Monoclinic Sc3Cu2Si4 from first principles

The starting structure is a calculated one from the Alexandria database (agm003338077).

We optimised the atoms and lattice with plane-wave r2SCAN in VASP, keeping the symmetry. For comparison we relaxed it with PBEsol (GPAW) and the machine-learned potential SevenNet-l3i5.

Computing times, on virtual CPUs of a shared Intel Xeon server
Method | k-points | One run
r2SCAN (VASP) | 9×9×5 | not given
PBEsol (GPAW) | 9×9×5 | 5.1 min on 8 CPUs
MVS (VASP) | 9×9×5 | not given
SevenNet-l3i5 | n/a | under 1 s on 1 CPU
One run is the wall time to compute the 9-atom cell from scratch, at fixed geometry with those k-points, plus any analysis of its bands, orbitals and charges, which differs between methods.

The density of states is a broadened average over interpolated bands, and can be 20% or more from the value at the Fermi level itself.

The crystal is monoclinic (C2/m). Its primitive cell in POSCAR format:
Sc3Cu2Si4
1.0
4.9459 -1.9852 0.0348
4.9459 1.9852 0.0348
-2.4128 0 7.2803
Si Sc Cu
4 3 2
Direct
0.0794 0.0794 0.4066
0.9206 0.9206 0.5934
0.2833 0.2833 0.9361
0.7167 0.7167 0.0639
0 0 0
0.3686 0.3686 0.3092
0.6314 0.6314 0.6908
0.3244 0.3244 0.6541
0.6756 0.6756 0.3459

At 0 K, SevenNet-l3i5 finds no imaginary vibration in a supercell of 72 atoms.

Formation energy (eV/atom): r2SCAN gives −0.674, PBEsol gives −0.715, SevenNet-l3i5 gives −0.661
Volume per atom (Å³): r2SCAN gives 15.92, PBEsol gives 15.56, SevenNet-l3i5 gives 16.01
Bulk modulus (GPa): SevenNet-l3i5 gives 111
Density of states at E_F (states/eV per atom): r2SCAN gives 0.28, PBEsol gives 0.29

It has no band gap in r2SCAN, and the states at the Fermi level are mainly Sc d.